Trigonal Sb3As4P from first principles

Sb3As4P was built from As (R-3m) by replacing 50% of the As by P in an ordered pattern, then replacing 75% of the P by Sb in an ordered pattern.

Method
PBEsol: plane-wave DFT (GPAW), gave the structure
MACE-MPA-0: machine-learned potential, relaxed for itself

Computing times, on virtual CPUs of a shared server
Method | k-points | One run
PBEsol (GPAW) | 7×7×7 | 2.8 min on 2 CPUs
SCAN (VASP) | 7×7×7 | not given
MACE-MPA-0 | n/a | under 1 s on 1 CPU
One run is the wall time to compute the 8-atom cell from scratch, at fixed geometry with those k-points, plus any analysis of its bands, orbitals and charges, which differs between methods.

The formation energy's elemental references include orthorhombic P.

Structure
The crystal is trigonal (R3m). Its primitive cell in POSCAR format:
Sb3As4P
1.0
0 -4.5774 -3.497
-3.9641 2.2887 -3.497
3.9641 2.2887 -3.497
Sb P As
3 1 4
Direct
0.7631 0.763 0.7631
0.7631 0.2631 0.263
0.263 0.2631 0.7631
0.2852 0.7852 0.2852
0.2431 0.2069 0.2431
0.2431 0.7431 0.7069
0.7326 0.2326 0.7326
0.7069 0.7431 0.2431

Sb has 6 As at 2.70 to 3.08 Å.

Properties
Property | PBEsol | MACE-MPA-0
Formation energy (eV/atom) | 0.039 | 0.029
Volume per atom (Å³) | 23.80 | 25.98
Bulk modulus (GPa) | n/a | 39

It has no band gap in PBEsol.

Stability
At 0 K, MACE-MPA-0 finds no imaginary vibration in a supercell of 64 atoms. In PBEsol it is unstable against its elements.